Relaxed structures: NaFe4Sb12

The amount of Ni in NaFe4Sb12 was varied, by putting it in place of one Fe atom in cells of 34 and 17 atoms. In each cell the atoms and the lattice relaxed.

NaFe4Sb12 (Im-3), spin-polarized, relaxed in PBEsol:
{"group": "Im-3", "cell": {"a": 9.074}, "sites": [["Fe", "8c", 0.25, 0.25, 0.25], ["Na", "2a", 0, 0, 0], ["Sb", "24g", 0, 0.1615, 0.3337]]}

Ni substituting for Fe in NaFe4Sb12 (Im-3), 12.5% Ni, spin-polarized, relaxed in PBEsol:
{"group": "R-3", "cell": {"a": 12.817, "c": 15.727}, "sites": [["Fe", "3b", 0, 0, 0.5], ["Fe", "9d", 0, 0.5, 0.5], ["Fe", "9e", 0, 0.5, 0], ["Na", "6c", 0, 0, 0.2502], ["Ni", "3a", 0, 0, 0], ["Sb", "18f", 0.004, 0.8351, 0.585], ["Sb", "18f", 0.0045, 0.8322, 0.0853], ["Sb", "18f", 0.0567, 0.4477, 0.3594], ["Sb", "18f", 0.0568, 0.2757, 0.1932]]}

Ni substituting for Fe in NaFe4Sb12 (Im-3), 25% Ni, spin-polarized, relaxed in PBEsol:
{"group": "R-3", "cell": {"a": 12.799, "c": 7.873}, "sites": [["Fe", "9d", 0, 0.5, 0.5], ["Na", "3a", 0, 0, 0], ["Ni", "3b", 0, 0, 0.5], ["Sb", "18f", 0.0049, 0.8323, 0.3292], ["Sb", "18f", 0.0571, 0.276, 0.113]]}

Ni substituting for Fe in NaFe4Sb12 (Im-3), 25% Ni, spin-polarized, relaxed in r2SCAN:
{"group": "R-3", "cell": {"a": 12.905, "c": 7.956}, "sites": [["Fe", "9d", 0, 0.5, 0.5], ["Na", "3a", 0, 0, 0], ["Ni", "3b", 0, 0, 0.5], ["Sb", "18f", 0.0062, 0.833, 0.3284], ["Sb", "18f", 0.0566, 0.4482, 0.7815]]}
